Crystal record: CsRbYInO4 (P2/m)

This crystal was built from Rb2TlInO4 (P2/m) by replacing 50% of the Rb by Cs in an ordered pattern, then replacing Tl by Y.

How was it computed?
Structure relaxed by r2SCAN in our DFT code. Also run on that structure: the hybrid HSE06 (our DFT code). Relaxed separately: PBEsol (our DFT code) and the machine-learned potential SevenNet-0.

Computing times, on virtual CPUs of a shared AMD EPYC server
Method | k-points | One run
r2SCAN (our DFT code) | 4×7×4 | 33 s on 1 CPU
PBEsol (our DFT code) | 4×7×4 | 22 s on 1 CPU
r2SCAN+D3(BJ) (our DFT code) | 4×7×4 | 24 s on 1 CPU
mTASK (VASP) | 4×7×4 | not given
HSE06 (our DFT code) | 3×4×2 | 29 s on 1 CPU
DD-RSH-CAM (our DFT code) | 3×4×2 | 44 s on 1 CPU
SevenNet-0 | n/a | under 1 s on 1 CPU
One run is the wall time to compute the 8-atom cell from scratch, at fixed geometry with those k-points, plus any analysis of its bands, orbitals and charges, which differs between methods. One run of DD-RSH-CAM (our DFT code) leaves out the run for its permittivity.

Where are the atoms?
The crystal is monoclinic (P2/m). Its primitive cell in POSCAR format:
CsRbYInO4
1.0
-1.7886 5.6595 0
0 0 3.4524
6.9557 0.0564 0
O Cs Rb In Y
4 1 1 1 1
Direct
0.2292 0 0.6727
0.7708 0 0.3273
0.285 0.5 0.3315
0.715 0.5 0.6685
0 0 0
0.5 0.5 0
0.5 0 0.5
0 0.5 0.5

Cs has 6 O at 2.98 Å; Rb has 6 O at 2.93 to 2.94 Å; Y has 6 O at 2.31 to 2.32 Å.

What does the calculation predict?
Property | r2SCAN | HSE06 | PBEsol | SevenNet-0
Band gap (eV) | 3.20 | 4.06 | 2.59 | n/a
Formation energy (eV/atom) | −2.281 | n/a | −2.116 | −2.057
Volume per atom (Å³) | 17.03 | n/a | 16.70 | 17.66
Mean static permittivity | 14.4 | n/a | 15.9 | n/a
Bulk modulus (GPa) | n/a | n/a | 89 | 78
Harmonic-mean electron mass (m_e) | 0.337 | n/a | 0.307 | n/a
Harmonic-mean hole mass (m_e) | 1.20 | n/a | 1.13 | n/a

In r2SCAN the gap is indirect; the valence edge is mainly O p. The hybrid DD-RSH-CAM in our DFT code disagrees on the band gap, giving 5.40 eV.

What is known of its stability?
At 0 K, r2SCAN finds no imaginary vibration at the zone centre.